PdAuZn2Ge2 (R3m)

PdAuZn2Ge2 was built from PtAuZn2Ge2 (R3m; itself made from PtIn2 by substitution) by replacing Pt by Pd.

Method
VASP relaxed the cell in PBEsol, with PBE PAW potentials (Zn, Ge_d, Pd, Au), a 500 eV cutoff, Gaussian smearing of 0.1 eV. A copy was also relaxed with the machine-learned potential PET-OMat-S.

Computing times, on virtual CPUs of a shared server
Method | k-points | One run
PBEsol (VASP) | 10×10×10 | 3.9 min on 1 CPU
PET-OMat-S | n/a | under 1 s on 1 CPU
One run is the wall time to compute the 6-atom cell from scratch, at fixed geometry with those k-points, plus any analysis of its bands, orbitals and charges, which differs between methods.

The density of states is a broadened average over interpolated bands, and can be 20% or more from the value at the Fermi level itself.

Structure
Trigonal, R3m (No. 160, hexagonal axes), with a = 4.204 Å, c = 20.924 Å
Zn 3a (0, 0, 0.6269), 3a (0, 0, 0.1212)
Ge 3a (0, 0, 0.8800), 3a (0, 0, 0.3718)
Pd 3a (0, 0, 0.0004)
Au 3a (0, 0, 0.4997)

Properties
Property | PBEsol | PET-OMat-S
Formation energy (eV/atom) | −0.183 | −0.186
Volume per atom (Å³) | 17.79 | 18.70
Bulk modulus (GPa) | n/a | 89
Density of states at E_F (states/eV per atom) | 0.34 | n/a

It has no band gap in PBEsol.

Stability
At 0 K, PET-OMat-S finds no imaginary vibration in a supercell of 24 atoms.